Tetragonal PbSi5Ge6 from first principles

This crystal was built from SnSi5Ge6 (P-4m2; itself made from SiGe by substitution) by replacing Sn by Pb.

The geometry is from PBEsol (GPAW, 550 eV cutoff) under symmetry constraints. Values from the machine-learned potential PET-OMAD-S follow a separate relaxation.

Computing times, on virtual CPUs of a shared server
Method | k-points | One run
PBEsol (GPAW) | 8×8×2 | 3.4 min on 2 CPUs
PET-OMAD-S | n/a | 1.4 s on 1 CPU
One run is the wall time to compute the 12-atom cell from scratch, at fixed geometry with those k-points, plus any analysis of its bands, orbitals and charges, which differs between methods.

data_PbSi5Ge6
_symmetry_space_group_name_H-M 'P-4m2'
_symmetry_Int_Tables_number 115
_cell_length_a 4.001
_cell_length_b 4.001
_cell_length_c 17.108
_cell_angle_alpha 90
_cell_angle_beta 90
_cell_angle_gamma 90
loop_
_atom_site_label
_atom_site_fract_x
_atom_site_fract_y
_atom_site_fract_z
Si1 0 0 0.1599
Si2 0.5 0.5 0
Si3 0.5 0.5 0.3202
Ge1 0 0.5 0.0799
Ge2 0.5 0 0.2398
Ge3 0 0.5 0.3989
Pb1 0 0 0.5

Si has 4 Ge at 2.41 to 2.43 Å.

At 0 K, PET-OMAD-S finds it unstable against strain. In PBEsol it is unstable against its elements.

Formation energy (eV/atom): PBEsol gives 0.102, PET-OMAD-S gives 0.088
Volume per atom (Å³): PBEsol gives 22.82, PET-OMAD-S gives 22.69

It has no band gap in PBEsol. The tight-binding model GFN1-xTB disagrees on the volume per atom, giving 24.46 Å³.